Crystal record: ZrOsSn (P-62m)

This crystal was derived from ZrOsGe (P-62m) by replacing Ge by Sn.

r2SCAN: meta-GGA DFT (our DFT code), gave the structure
HSE06: hybrid DFT (our DFT code), relaxed for itself
PBEsol: plane-wave DFT (our DFT code), relaxed for itself
SevenNet-l3i5: machine-learned potential, relaxed for itself

Computing times, on virtual CPUs of a shared Intel Xeon server
Method | k-points | One run
r2SCAN (our DFT code) | 6×6×8 | 2.1 min on 1 CPU
r2SCAN (VASP) | 6×6×8 | not given
PBEsol (our DFT code) | 6×6×8 | 75 s on 1 CPU
r2SCAN+SOC (our DFT code) | 6×6×8 | 3.2 min on 2 CPUs
HISS (our DFT code) | 6×6×8 | 2.2 min on 8 CPUs
HSE06 (our DFT code) | 6×6×8 | 2 min on 8 CPUs
SevenNet-l3i5 | n/a | under 1 s on 1 CPU
One run is the wall time to compute the 9-atom cell from scratch, at fixed geometry with those k-points, plus any analysis of its bands, orbitals and charges, which differs between methods.

A machine-learned potential finds that this structure, once disturbed, distorts and gains at least 35 meV per atom. HSE06 tends to make a metal's bands too wide and its moments too large, so a GGA is often nearer to measurement. The density of states is a broadened average over interpolated bands, and can be 20% or more from the value at the Fermi level itself.

data_ZrOsSn
_symmetry_space_group_name_H-M 'P-62m'
_symmetry_Int_Tables_number 189
_cell_length_a 6.808
_cell_length_b 6.808
_cell_length_c 4.336
_cell_angle_alpha 90
_cell_angle_beta 90
_cell_angle_gamma 120
loop_
_atom_site_label
_atom_site_fract_x
_atom_site_fract_y
_atom_site_fract_z
Sn1 0 0 0
Sn2 0.3333 0.6667 0.5
Zr1 0 0.4689 0
Os1 0 0.7635 0.5

Property | r2SCAN | HSE06 | PBEsol | SevenNet-l3i5
Formation energy (eV/atom) | −0.293 | −0.338 | −0.264 | −0.253
Volume per atom (Å³) | 19.34 | 19.11 | 18.94 | 19.56
Bulk modulus (GPa) | n/a | n/a | 165 | n/a
Density of states at E_F (states/eV per atom) | 0.38 | 0.27 | 0.44 | n/a
Shear modulus (GPa) | n/a | n/a | 65 | n/a
Debye temperature from elasticity (K) | n/a | n/a | 296 | n/a

It has no band gap in r2SCAN, and the states at the Fermi level are mainly Os d and Zr d. It has none in HISS or HSE06 either.

At 0 K, PBEsol finds a vibration that is very soft or unstable.